NdRe2Fe10 (Immm)

The starting structure is Materials Project mp-1220627.

Method
VASP relaxed the atoms and the lattice in PBE, with PBE PAW potentials (Fe_pv, Nd_3, Re), a 520 eV cutoff, Gaussian smearing of 0.1 eV and 6×6×6 k-points along the computed cell's own vectors. The spins are collinear and spin–orbit coupling is left out, so no moment has an orbital part. An atom's moment is the part within a sphere round it, so the atoms' moments needn't add up to the cell's. In a test, such moments on V to Ni lay typically 0.2 to 0.4 μB from measured ordered moments. In a test, a search of spin orders like the one below ended with antiparallel spins for three in four known antiferromagnets, and with parallel ones for seven in eight ferromagnets.

Computing times, on virtual CPUs of a shared Intel Xeon server
Method | k-points | Work | Runs | Total CPU time
PBE (VASP) | 6×6×6 | 1 cell of 13 atoms, relaxed | 6 | 28 h
A total includes any relaxation, mostly from another method's geometry, and further runs for band edges, spin states, other properties or references, whose cells and meshes can differ.

The 4f electrons of Nd are frozen in the core, as in Nd³⁺, so no computed moment includes theirs. By Hund's rules the free ion has 3.27 μB, from spin and orbit together, and a crystal's field can lower that. The PBE formation energy is against the pure elements, each relaxed by the same method, and has no fitted corrections. In a test on known compounds, such values lay typically 0.05 eV per atom from measured enthalpies, and over 0.18 in one case of ten. It doesn't show whether the crystal is stable against other compounds.

Results
Property | Method and value
Net spin moment of the 13-atom cell, without the 4f electrons of Nd | PBE gives 19.42 μB
Formation energy | PBE gives 0.003 eV/atom
Volume | PBE gives 13.39 Å³ per atom

In PBE the state given has parallel spins, and no gap or one of under 0.1 eV. Its spins started with sizes of 3 μB on Fe. The crystal was first relaxed from a start with parallel spins, and one other pattern of signs was then tried at that geometry. The first state is the one given. The other had antiparallel spins that don't cancel, with a net moment of 15.18 μB for this cell, and lay 30 meV per atom of Fe above it. An order that wasn't tried may lie lower. The relaxation kept the symmetry of the atoms and their starting spins. Any distortions of under 0.02 Å were then averaged out.

Structure
The crystal is orthorhombic, Immm (No. 71), with a = 4.684 Å, b = 8.534 Å, c = 8.712 Å. These and the sites are of the conventional cell, and the computed one has 13 atoms.

Element | Site | Position | Spin moment in PBE, without the 4f electrons of Nd (μB)
Fe | 4h | 1/2, 0.2248, 0 | 2.28
Fe | 4j | 1/2, 0, 0.2354 | 1.94
Fe | 8k | 1/4, 1/4, 1/4 | 1.79
Fe | 4g | 0, 0.3599, 0 | 2.51
Nd | 2a | 0, 0, 0 | −0.18
Re | 4i | 0, 0, 0.3600 | −0.33